Relaxed structures: GaAl2P3

The Al and Ga atoms of GaAl2P3 were arranged in different patterns on the sites that they share. All patterns used one cell of 12 atoms with 6 of these sites, and the atoms and the lattice relaxed.

GaAl2P3 (Cmc21), Cmc21 order with 56% unlike pairs, relaxed in PBE (VASP):
{"group": "Cmc2_1", "cell": {"a": 3.887, "b": 20.173, "c": 6.386}, "sites": [["Al", "4a", 0, 0.2223, 0.0006], ["Al", "4a", 0, 0.4444, 0.501], ["Ga", "4a", 0, 0.1111, 0.5001], ["P", "4a", 0, 0.1111, 0.125], ["P", "4a", 0, 0.2224, 0.6263], ["P", "4a", 0, 0.4446, 0.1267]]}

GaAl2P3 (Cmc21), Cmc21 order with 44% unlike pairs, relaxed in PBE (VASP):
{"group": "Cmc2_1", "cell": {"a": 3.888, "b": 20.168, "c": 6.386}, "sites": [["Al", "4a", 0, 0.1111, 0.9992], ["Al", "4a", 0, 0.2223, 0.4987], ["Ga", "4a", 0, 0.4445, 0.0004], ["P", "4a", 0, 0.1112, 0.3734], ["P", "4a", 0, 0.2223, 0.8732], ["P", "4a", 0, 0.4442, 0.3752]]}

GaAl2P3 (Cmc21), Cmc21 order with 33% unlike pairs, relaxed in PBE (VASP):
{"group": "Cmc2_1", "cell": {"a": 3.887, "b": 20.173, "c": 6.385}, "sites": [["Al", "4a", 0, 0.0556, 0.0012], ["Al", "4a", 0, 0.3891, 0.0008], ["Ga", "4a", 0, 0.2777, 0.4997], ["P", "4a", 0, 0.0556, 0.6267], ["P", "4a", 0, 0.278, 0.125], ["P", "4a", 0, 0.3891, 0.6265]]}
